Orthorhombic In2Ga2P3Bi from first principles

In2Ga2P3Bi was derived from In2Ga2P3Sb (Cmm2; itself made from InP by substitution) by replacing Sb by Bi.

How was it computed?
We optimised the atoms and lattice with plane-wave r2SCAN in our DFT code, keeping the symmetry. We then ran the hybrid HSE06 (VASP) on the result.

Computing times, on virtual CPUs of a shared AMD EPYC server
Method | k-points | One run
r2SCAN (our DFT code) | 4×4×4 | 58 s on 1 CPU
r2SCAN+rVV10 (our DFT code) | 4×4×4 | 31 s on 1 CPU
HSE06 (VASP) | 2×2×2 | not given
HISS+SOC (our DFT code) | 2×2×2 | 4 min on 1 CPU
One run is the wall time to compute the 8-atom cell from scratch, at fixed geometry with those k-points, plus any analysis of its bands, orbitals and charges, which differs between methods.

Spin-orbit coupling is left out of the properties listed below, though the crystal holds Bi. The formation energy's elemental references include orthorhombic P. For the thermal conductivity, force constants were fitted to randomly displaced supercells, with k-meshes of their own, for the phonons' Boltzmann equation with three-phonon, four-phonon and isotope scattering. The crystal is perfect, ordered and at its 0 K volume, and conduction and scattering by electrons are left out. With r2SCAN or PBEsol, half of about 90 measured crystals came within a fifth and nine in ten within a factor of 2, not counting the softest and most anharmonic, for which no value is given. Where a gap was too narrow for Born charges, long-range dipole forces are left out, which in tests changed a value by up to about 10%. A random alloy can conduct several times less than an ordered one, and tens of times less if its masses differ widely. A learned potential lacks long-range dipole forces, and is typically 10 to 25% from DFT.

Where are the atoms?
The crystal is orthorhombic (Cmm2). Its primitive cell in POSCAR format:
In2Ga2P3Bi
1.0
4.1249 -4.1816 0
4.1249 4.1816 0
0 0 5.939
P Ga In Bi
3 2 2 1
Direct
0.5 0 0.2311
0.5 0.5 0.7723
0 0.5 0.2311
0.7328 0.2672 0.0132
0.2672 0.7328 0.0132
0.7367 0.7367 0.4829
0.2633 0.2633 0.4829
0 0 0.7732

What does the calculation predict?
Property | Method and value
Band gap (eV) | r2SCAN gives 0.00, HSE06 gives 0.25
Formation energy (eV/atom) | r2SCAN gives −0.238
Volume per atom (Å³) | r2SCAN gives 25.61
Mean lattice thermal conductivity at 300 K (W/(m K)) | r2SCAN gives 12.2

It has no band gap in r2SCAN. The machine-learned potential PET-OMAD-S disagrees on the mean lattice thermal conductivity at 300 K, giving 8.4 W/(m K). PBEsol in our DFT code disagrees on the formation energy, giving −0.117 eV/atom. The tight-binding model GFN1-xTB has no result, as it failed a test of convergence.

What is known of its stability?
At 0 K, r2SCAN finds no imaginary vibration at the zone centre.